Relaxed structures: La2YScO6

Films of La2YScO6 with (010) faces were cut to different thicknesses. Each has the bulk's composition, and bare surfaces. Indices refer to the conventional cell of the ordered crystal (P21/c). The in-plane lattice was held at the bulk's, and all atoms relaxed.

La2YScO6 (P21/c), relaxed in r2SCAN (VASP):
{"group": "P2_1/c", "cell": {"a": 5.777, "b": 5.96, "c": 10.098, "beta": 124.59}, "sites": [["La", "4e", 0.264, 0.5492, 0.2495], ["O", "4e", 0.1415, 0.5474, 0.758], ["O", "4e", 0.2657, 0.1914, 0.5605], ["O", "4e", 0.3746, 0.7049, 0.5636], ["Sc", "2d", 0.5, 0, 0.5], ["Y", "2a", 0, 0, 0]]}

The (010) surface of La2YScO6 (P21/c), 5.9 Å film, relaxed in r2SCAN (VASP):
20
Lattice="5.7777 0.0026 0 -0.0466 8.3131 0 0 0 18.3955" pbc="T T F"
O 4.884 4.038 6.805
O 4.719 0.155 6.854
La 5.545 6.284 7.394
O 2.204 1.975 7.552
Y 2.955 4.045 7.776
Sc 2.997 0.086 7.932
La 5.68 2.016 7.872
O 3.349 6.284 8.024
O 1.062 4.721 8.814
O 1.061 7.821 8.761
O 3.974 0.566 9.581
O 3.973 3.666 9.634
O 0.484 2.126 10.372
Sc 0.085 4.241 10.463
La 2.768 6.171 10.524
Y 0.043 8.2 10.619
O 5.07 6.133 10.844
La 2.679 2.126 11.002
O 1.807 4.31 11.542
O 1.971 8.194 11.59

The (010) surface of La2YScO6 (P21/c), 5.9 Å film, relaxed in PBEsol (VASP):
20
Lattice="5.7369 0 0 -0.05 8.2528 0 0 0 18.3955" pbc="T T F"
O 4.859 4.011 6.831
O 4.691 0.146 6.868
La 5.505 6.236 7.415
O 2.178 1.957 7.56
Y 2.931 4.011 7.776
Sc 2.977 0.086 7.933
La 5.633 1.994 7.904
O 3.315 6.236 8.024
O 1.061 4.699 8.83
O 1.047 7.762 8.773
O 3.955 0.573 9.566
O 3.94 3.636 9.623
O 0.471 2.109 10.371
Sc 0.083 4.212 10.463
La 2.74 6.121 10.492
Y 0.038 8.137 10.619
O 5.021 6.084 10.835
La 2.661 2.109 10.98
O 1.798 4.272 11.527
O 1.966 8.137 11.564

The (010) surface of La2YScO6 (P21/c), 8.9 Å film, relaxed in r2SCAN (VASP):
30
Lattice="5.7777 0.0026 0 -0.0466 8.3131 0 0 0 21.3555" pbc="T T F"
O 5.004 4.03 6.83
O 4.859 0.169 6.913
O 2.261 1.972 7.406
La 5.641 6.265 7.545
Y 2.998 4.034 7.668
Sc 3.048 0.105 7.823
La 0.004 2.057 7.907
O 3.341 6.278 7.866
O 1.189 7.813 8.832
O 1.176 4.669 8.951
O 3.948 0.527 9.539
O 4.03 3.696 9.53
La 2.727 6.171 10.308
O 0.643 2.146 10.506
Y 0 0 10.678
Sc -0.023 4.157 10.678
O 5.088 6.17 10.849
La 3.004 2.144 11.048
O 1.701 4.62 11.826
O 1.783 7.789 11.817
O 4.555 3.647 12.405
O 4.542 0.503 12.524
La 5.727 6.259 13.448
O 2.39 2.038 13.49
Sc 2.683 8.211 13.532
Y 2.733 4.282 13.688
La 0.09 2.05 13.81
O 3.47 6.344 13.949
O 0.872 8.146 14.442
O 0.727 4.285 14.525

The (010) surface of La2YScO6 (P21/c), 8.9 Å film, relaxed in PBEsol (VASP):
30
Lattice="5.7369 0 0 -0.05 8.2528 0 0 0 21.3555" pbc="T T F"
O 4.836 0.16 6.94
O 4.975 4.001 6.862
O 2.239 1.953 7.418
La 5.604 6.216 7.563
Y 2.978 4.001 7.686
Sc 3.033 0.104 7.838
La 0.007 2.043 7.943
O 3.32 6.229 7.884
O 1.184 7.745 8.852
O 1.168 4.64 8.963
O 3.925 0.532 9.543
O 3.999 3.666 9.537
La 2.703 6.126 10.304
O 0.643 2.131 10.497
Y 0 0 10.678
Sc -0.025 4.126 10.678
O 5.044 6.122 10.859
La 2.984 2.127 11.052
O 1.688 4.587 11.818
O 1.762 7.721 11.813
O 4.519 3.613 12.392
O 4.503 0.507 12.503
La 5.68 6.21 13.413
O 2.367 2.024 13.472
Sc 2.654 8.149 13.518
Y 2.709 4.252 13.67
La 0.083 2.036 13.792
O 3.448 6.3 13.937
O 0.85 8.093 14.415
O 0.712 4.252 14.494

The (010) surface of La2YScO6 (P21/c), 11.8 Å film, relaxed in r2SCAN (VASP):
40
Lattice="5.7777 0.0026 0 -0.0466 8.3131 0 0 0 24.3156" pbc="T T F"
O 4.96 4.042 6.821
O 4.824 0.165 6.91
O 2.239 1.97 7.372
La 5.604 6.267 7.533
Y 2.961 4.038 7.686
Sc 3.013 0.102 7.823
La 5.758 2.066 7.849
O 3.312 6.281 7.877
O 1.163 7.809 8.829
O 1.134 4.695 8.926
O 3.967 3.669 9.547
O 3.877 0.505 9.565
O 0.639 2.15 10.345
La 2.677 6.207 10.335
Y 5.764 0.036 10.647
Sc 5.735 4.139 10.623
O 5.055 6.176 10.812
La 2.918 2.108 11.044
O 1.625 4.644 11.818
O 1.687 7.782 11.924
O 4.599 3.627 12.391
O 4.537 0.489 12.498
La 0.006 6.263 13.272
O 2.19 2.018 13.503
Y 2.851 4.191 13.668
Sc 2.823 8.294 13.693
La 5.59 2.052 13.981
O 3.504 6.308 13.97
O 0.965 4.66 14.751
O 1.055 7.824 14.769
O 4.046 0.54 15.39
O 4.075 3.654 15.487
O 0.447 2.123 16.439
Sc 0.101 4.257 16.493
La 2.846 6.221 16.466
Y 0.049 8.194 16.63
La 2.738 2.109 16.782
O 5.104 6.128 16.943
O 1.912 4.32 17.405
O 2.048 8.197 17.495

The (010) surface of La2YScO6 (P21/c), 11.8 Å film, relaxed in PBEsol (VASP):
40
Lattice="5.7369 0 0 -0.05 8.2528 0 0 0 24.3156" pbc="T T F"
O 4.797 0.156 6.947
O 4.928 4.013 6.863
O 2.213 1.951 7.391
La 5.562 6.219 7.568
Y 2.938 4.005 7.713
Sc 2.994 0.102 7.847
La 5.715 2.049 7.894
O 3.285 6.233 7.904
O 1.156 7.744 8.859
O 1.127 4.666 8.951
O 3.854 0.51 9.578
O 3.936 3.636 9.563
O 0.64 2.136 10.35
La 2.652 6.161 10.338
Sc 5.692 4.107 10.632
Y 5.723 0.033 10.659
O 5.01 6.129 10.822
La 2.901 2.09 11.057
O 1.604 4.618 11.824
O 1.667 7.716 11.929
O 4.561 3.59 12.387
O 4.497 0.492 12.491
La 0.008 6.216 13.258
O 2.166 2.003 13.493
Y 2.83 4.16 13.657
Sc 2.799 8.233 13.683
La 5.545 2.035 13.978
O 3.484 6.262 13.966
O 0.96 4.636 14.738
O 1.042 7.763 14.752
O 4.02 0.54 15.364
O 4.05 3.618 15.456
O 0.441 2.106 16.411
La 2.821 6.176 16.422
Sc 0.101 4.228 16.469
Y 0.044 8.131 16.602
La 2.719 2.093 16.748
O 5.056 6.078 16.924
O 1.904 4.282 17.369
O 2.034 8.14 17.452
